Relaxed structures: MoS2

The amount of Cl in a sheet of MoS2 was varied, by putting it in place of one S atom in cells of 36, 21 and 12 atoms. In each cell the atoms and the in-plane lattice relaxed.

A sheet of MoS2, relaxed in r2SCAN (VASP):
3
Lattice="3.1833 0 0 -1.5917 2.7568 0 0 0 16.14" pbc="T T F"
S 1.592 0.919 6.517
Mo 0 0 8.07
S 1.592 0.919 9.623

Cl substituting for S in a sheet of MoS2, 4.17% Cl, relaxed in r2SCAN (VASP):
36
Lattice="0 11.0784 0 -9.5942 -5.5392 0 0 0 16.14" pbc="T T F"
S -3.207 -1.852 6.52
S -9.584 -1.841 6.52
S -6.407 -1.841 6.52
S -7.995 0.934 6.52
S -4.797 0.923 6.518
S -1.599 0.911 6.52
S -6.386 3.699 6.52
S -3.189 3.688 6.52
S -4.798 6.45 6.52
S -1.599 6.462 6.518
S -0.01 9.238 6.52
S -7.995 -4.616 6.582
Mo -4.806 -2.775 8.064
Mo -7.995 -2.724 8.073
Mo -9.59 0.004 8.066
Mo -6.4 0.004 8.066
Mo -3.2 -0.006 8.066
Mo -0.04 -0.023 8.073
Mo -7.995 2.78 8.064
Mo -4.791 2.771 8.066
Mo -1.59 2.765 8.064
Mo -6.357 5.516 8.073
Mo -3.196 5.533 8.066
Mo -1.605 8.31 8.066
S -3.208 -1.852 9.607
S -6.389 -1.829 9.611
S -7.995 0.935 9.607
S -4.797 0.923 9.608
S -1.618 0.921 9.611
S -6.384 3.678 9.611
S -3.188 3.687 9.607
S -0.007 3.711 9.611
S -4.778 6.46 9.611
S -1.599 6.462 9.608
S -0.012 9.217 9.611
Cl -7.995 -4.616 9.711

Cl substituting for S in a sheet of MoS2, 4.17% Cl, relaxed in PBEsol (VASP):
36
Lattice="0 10.8987 0 -9.4386 -5.4494 0 0 0 16.14" pbc="T T F"
S -9.429 -1.813 6.508
S -6.302 -1.813 6.508
S -3.154 -1.821 6.51
S -7.865 0.917 6.51
S -4.719 0.908 6.507
S -1.572 0.898 6.508
S -6.284 3.639 6.508
S -3.139 3.628 6.51
S -4.721 6.347 6.508
S -1.573 6.358 6.507
S -0.008 9.089 6.508
S -7.865 -4.541 6.556
Mo -7.865 -2.683 8.07
Mo -4.73 -2.731 8.065
Mo -9.433 -0.001 8.066
Mo -6.298 -0.001 8.066
Mo -3.143 -0.005 8.066
Mo -0.036 -0.021 8.07
Mo -7.865 2.737 8.065
Mo -4.717 2.73 8.066
Mo -1.562 2.718 8.065
Mo -6.256 5.429 8.07
Mo -3.15 5.445 8.066
Mo -1.575 8.179 8.066
S -6.285 -1.8 9.626
S -3.157 -1.822 9.617
S -7.865 0.92 9.617
S -4.719 0.908 9.621
S -1.591 0.906 9.626
S -6.281 3.619 9.626
S -3.136 3.627 9.617
S -0.007 3.65 9.626
S -4.701 6.355 9.626
S -1.573 6.358 9.621
S -0.011 9.068 9.626
Cl -7.865 -4.541 9.719

Cl substituting for S in a sheet of MoS2, 7.14% Cl, spin-polarized, relaxed in r2SCAN (VASP):
21
Lattice="-7.9912 2.7682 0 1.5982 -8.3047 0 0 0 16.14" pbc="T T F"
S 0 -7.392 6.51
S -1.592 -4.626 6.51
S -6.385 -1.834 6.51
S -3.205 -1.841 6.51
S -0.014 -1.844 6.51
S -4.786 0.928 6.51
S -4.795 -4.614 6.569
Mo -3.157 -5.555 8.059
Mo 0.013 -5.539 8.061
Mo -1.607 -2.778 8.061
Mo -4.798 -2.724 8.059
Mo -6.397 0.013 8.061
Mo -3.196 0 8.064
Mo -0.036 -0.025 8.059
S -0.008 -7.384 9.609
S -1.576 -4.623 9.608
S -0.019 -1.86 9.608
S -6.396 -1.822 9.608
S -3.194 -1.837 9.609
S -4.788 0.917 9.609
Cl -4.795 -4.614 9.764

Cl substituting for S in a sheet of MoS2, 7.14% Cl, spin-polarized, relaxed in PBEsol (VASP):
21
Lattice="-7.8583 2.7222 0 1.5717 -8.1666 0 0 0 16.14" pbc="T T F"
S 0.005 -7.274 6.501
S -1.569 -4.555 6.501
S -4.715 -4.537 6.539
S -6.272 -1.804 6.501
S -3.159 -1.812 6.501
S -0.017 -1.808 6.501
S -4.704 0.919 6.501
Mo -3.121 -5.451 8.064
Mo 0.018 -5.449 8.058
Mo -4.72 -2.699 8.064
Mo -1.585 -2.735 8.058
Mo -6.291 0.018 8.058
Mo -3.143 0 8.063
Mo -0.017 -0.016 8.064
S -0.006 -7.261 9.621
S -1.547 -4.547 9.621
S -6.291 -1.788 9.621
S -3.142 -1.809 9.621
S -0.021 -1.832 9.621
S -4.71 0.904 9.621
Cl -4.715 -4.537 9.773

Cl substituting for S in a sheet of MoS2, 12.5% Cl, spin-polarized, relaxed in r2SCAN (GPAW):
12
Lattice="6.415 0 0 -3.2075 5.5556 0 0 0 16.14" pbc="T T F"
S 4.811 0.912 6.506
S 0.012 3.711 6.506
S 3.196 3.711 6.506
S 1.604 0.926 6.564
Mo -1.604 2.778 8.053
Mo 1.604 2.823 8.056
Mo 0.039 5.533 8.056
Mo 3.169 5.533 8.056
S 4.811 0.928 9.596
S -0.002 3.703 9.596
S 3.209 3.703 9.596
Cl 1.604 0.926 9.747

Cl substituting for S in a sheet of MoS2, 12.5% Cl, spin-polarized, relaxed in PBEsol (VASP):
12
Lattice="6.2818 0 0 -3.1409 5.4402 0 0 0 16.14" pbc="T T F"
S 1.57 0.907 6.517
S 4.711 0.886 6.494
S 0.018 3.637 6.494
S 3.123 3.637 6.494
Mo -1.57 2.72 8.047
Mo 1.57 2.735 8.055
Mo 0.013 5.433 8.055
Mo 3.128 5.433 8.055
S 4.711 0.915 9.616
S -0.007 3.623 9.616
S 3.148 3.623 9.616
Cl 1.57 0.907 9.782
